Orthorhombic Fe2CoPd from first principles

The starting structure is that of CoFe (Pm-3m), with 1/2 of the Co replaced by Pd in one ordered arrangement.

How was it computed?
We optimised the atoms and lattice with plane-wave PBEsol in VASP, keeping the symmetry. We then ran all-electron LDA (FLEUR) on the result. For comparison we relaxed it with the machine-learned potential PET-OMat-S.

Computing times, on virtual CPUs of a shared server
Method | k-points | One run
PBEsol (VASP) | 8×8×15 | not given
LDA (FLEUR) | 8×8×15 | 22 min on 8 CPUs
PET-OMat-S | n/a | under 1 s on 1 CPU
One run is the wall time to compute the 8-atom cell from scratch, at fixed geometry with those k-points, plus any analysis of its bands, orbitals and charges, which differs between methods.

The spins were started parallel, and another order may lie lower.

What does the calculation predict?
Property | Method and value
Formation energy (eV/atom) | PBEsol gives 0.038, PET-OMat-S gives 0.005
Spin moment per atom (μB) | PBEsol gives 1.85, LDA gives 1.81
Volume per atom (Å³) | PBEsol gives 12.09, PET-OMat-S gives 12.72
Bulk modulus (GPa) | PET-OMat-S gives 170

It has no band gap in PBEsol, and the states at the Fermi level are mainly Fe d and Co d. Local-orbital PBEsol in the program CP2K has no result, as it didn't converge within the allowed steps. The force field EAM has no result, as it relaxes the parent to another structure.

What is known of its stability?
At 0 K, PET-OMat-S finds no imaginary vibration in a supercell of 32 atoms. In PBEsol it is unstable against its elements.

Where are the atoms?
The crystal is orthorhombic (Cmmm). Its primitive cell in JSON:
{"lattice_angstrom": [[0.0, 2.7635, -6.4782], [0.0, 2.7635, 6.4782], [2.7012, 0.0, 0.0]], "species": ["Fe", "Fe", "Fe", "Fe", "Co", "Co", "Pd", "Pd"], "fractional": [[0.0, 0.5, 0.0], [0.5, 0.0, 0.0], [0.2041, 0.2041, 0.0], [0.7959, 0.7959, 0.0], [0.1358, 0.8642, 0.5], [0.8642, 0.1358, 0.5], [0.6159, 0.3841, 0.5], [0.3841, 0.6159, 0.5]]}